Computed properties of In2CO (I-42d)

This crystal was derived from Al2CO (I-42d) by replacing Al by In.

How was it computed?
HSE06: hybrid DFT (our DFT code), gave the structure
r2SCAN: meta-GGA DFT (our DFT code), relaxed for itself
SevenNet-0: machine-learned potential, relaxed for itself
LAK: meta-GGA DFT (VASP), at the HSE06 geometry

Computing times, on virtual CPUs of a shared AMD EPYC server
Method | k-points | One run
HSE06 (our DFT code) | 11×11×11 | 64 s on 16 CPUs
HSE06 (VASP) | 4×4×4 | not given
r2SCAN (our DFT code) | 12×12×12 | 2.4 min on 1 CPU
LAK (VASP) | 12×12×12 | not given
SevenNet-0 | n/a | under 1 s on 1 CPU
One run is the wall time to compute the 8-atom cell from scratch, at fixed geometry with those k-points, plus any analysis of its bands, orbitals and charges, which differs between methods. Semilocal runs correct the energies, forces and stresses of HSE06 (VASP) for a coarse k-mesh, and a single run's time leaves them out.

The formation energy's elemental references include diamond-cubic C.

Where are the atoms?
{"space_group": "I-42d (No. 122)", "abc_angstrom": [5.002, 5.002, 10.416], "angles": [90, 90, 90], "sites": [["C", "4a", 0, 0, 0], ["O", "4b", 0, 0, 0.5], ["In", "8d", 0.25, 0.2651, 0.375]]}

What does the calculation predict?
Band gap (eV): HSE06 gives 0.73, r2SCAN gives 0.14, LAK gives 0.38
Formation energy (eV/atom): HSE06 gives −0.159, r2SCAN gives −0.320, SevenNet-0 gives −0.150
Volume per atom (Å³): HSE06 gives 16.29, r2SCAN gives 16.38, SevenNet-0 gives 16.61
Bulk modulus (GPa): SevenNet-0 gives 104
Shear modulus (GPa): SevenNet-0 gives 34
Highest phonon at Γ (cm⁻¹): SevenNet-0 gives 609

In HSE06 the gap is indirect; the conduction edge is mainly In s and C s.

What is known of its stability?
At 0 K, PBEsol in our DFT code finds no imaginary vibration at the zone centre.